Tetragonal LuVN2F2 from first principles

LuVN2F2 was derived from YTaN2F2 (P-4m2; itself made from ZrO2 by substitution) by replacing Y by Lu, then replacing Ta by V.

Method
We optimised the atoms and lattice with plane-wave PBE in Quantum ESPRESSO, keeping the symmetry. For comparison we relaxed it with the machine-learned potential PET-MAD-S 1.6.

Computing times, on virtual CPUs of a shared server
Method | k-points | One run
PBE (Quantum ESPRESSO) | 7×7×5 | 4.1 min on 1 CPU
revTPSS (VASP) | 7×7×5 | not given
PET-MAD-S 1.6 | n/a | under 1 s on 1 CPU
One run is the wall time to compute the 6-atom cell from scratch, at fixed geometry with those k-points, plus any analysis of its bands, orbitals and charges, which differs between methods.

A machine-learned potential finds that this structure, once disturbed, distorts and gains at least 218 meV per atom. PBE (Quantum ESPRESSO): With a pseudopotential that has Lu's f shell in the core, Lu's bonds to O and F come out up to 2% shorter than in all-electron runs with the same functional, and volumes up to 6% smaller.

Structure
The crystal is tetragonal (P-4m2). Its primitive cell in extended XYZ format, in Å:
6
Lattice="3.5274 0 0 0 3.5274 0 0 0 5.6191" pbc="T T T"
N 0 1.764 4.786
N 1.764 0 0.833
F 0 1.764 1.858
F 1.764 0 3.762
Lu 1.764 1.764 2.81
V 0 0 0

Lu has 4 F at 2.00 Å; V has 4 N at 1.95 Å.

Properties
Method | Band gap (eV) | Formation energy (eV/atom) | Volume per atom (Å³) | Harmonic-mean hole mass (m_e)
PBE | 0.52 | −1.941 | 11.65 | 2.94
PET-MAD-S 1.6 | n/a | −2.087 | 11.40 | n/a

In PBE the gap is nearly direct; the valence edge is mainly N p; the conduction edge is mainly V d.

Stability
At 0 K, PET-MAD-S 1.6 finds it unstable, with imaginary vibration at the zone centre (down to 265i cm⁻¹).